Relaxed structures: Ag3VO4

In Ag3VO4, every Ag atom was replaced by Na, K or Cu. Each began in the structure of Ag3VO4, and the atoms and the lattice relaxed within its symmetry.

Ag3VO4 (I-42m), unstable to distortion according to a learned potential, relaxed in r2SCAN+SOC:
{"group": "I-42m", "cell": {"a": 4.971, "c": 9.813}, "sites": [["Ag", "2b", 0, 0, 0.5], ["Ag", "4d", 0, 0.5, 0.25], ["O", "8i", 0.2004, 0.2004, 0.1012], ["V", "2a", 0, 0, 0]]}

Na3VO4 (I-42m), relaxed in r2SCAN:
{"group": "I-42m", "cell": {"a": 4.987, "c": 9.47}, "sites": [["Na", "2b", 0, 0, 0.5], ["Na", "4d", 0, 0.5, 0.25], ["O", "8i", 0.1995, 0.1995, 0.104], ["V", "2a", 0, 0, 0]]}

Na3VO4 (I-42m), relaxed in r2SCAN+SOC:
{"group": "I-42m", "cell": {"a": 4.987, "c": 9.469}, "sites": [["Na", "2b", 0, 0, 0.5], ["Na", "4d", 0, 0.5, 0.25], ["O", "8i", 0.1995, 0.1995, 0.104], ["V", "2a", 0, 0, 0]]}

K3VO4 (I-42m), relaxed in r2SCAN:
{"group": "I-42m", "cell": {"a": 5.595, "c": 10.273}, "sites": [["K", "2b", 0, 0, 0.5], ["K", "4d", 0, 0.5, 0.25], ["O", "8i", 0.1787, 0.1787, 0.0954], ["V", "2a", 0, 0, 0]]}

K3VO4 (I-42m), relaxed in r2SCAN+SOC:
{"group": "I-42m", "cell": {"a": 5.596, "c": 10.27}, "sites": [["K", "2b", 0, 0, 0.5], ["K", "4d", 0, 0.5, 0.25], ["O", "8i", 0.1786, 0.1786, 0.0954], ["V", "2a", 0, 0, 0]]}

Cu3VO4 (I-42m), unstable to distortion according to a learned potential, relaxed in r2SCAN+SOC:
{"group": "I-42m", "cell": {"a": 4.534, "c": 8.931}, "sites": [["Cu", "2b", 0, 0, 0.5], ["Cu", "4d", 0, 0.5, 0.25], ["O", "8i", 0.2242, 0.2242, 0.1135], ["V", "2a", 0, 0, 0]]}

Na3VO4 (I-42m), held on the lattice of Ag3VO4, relaxed in r2SCAN:
{"group": "I-42m", "cell": {"a": 4.973, "c": 9.814}, "sites": [["Na", "2b", 0, 0, 0.5], ["Na", "4d", 0, 0.5, 0.25], ["O", "8i", 0.1989, 0.1989, 0.1022], ["V", "2a", 0, 0, 0]]}

Na3VO4 (I-42m), held on the lattice of Ag3VO4, relaxed in PBEsol:
{"group": "I-42m", "cell": {"a": 4.925, "c": 9.718}, "sites": [["Na", "2b", 0, 0, 0.5], ["Na", "4d", 0, 0.5, 0.25], ["O", "8i", 0.2005, 0.2005, 0.1029], ["V", "2a", 0, 0, 0]]}

Na3VO4 (I-42m), held on the lattice of Ag3VO4, relaxed in r2SCAN+SOC:
{"group": "I-42m", "cell": {"a": 4.972, "c": 9.813}, "sites": [["Na", "2b", 0, 0, 0.5], ["Na", "4d", 0, 0.5, 0.25], ["O", "8i", 0.1989, 0.1989, 0.1023], ["V", "2a", 0, 0, 0]]}
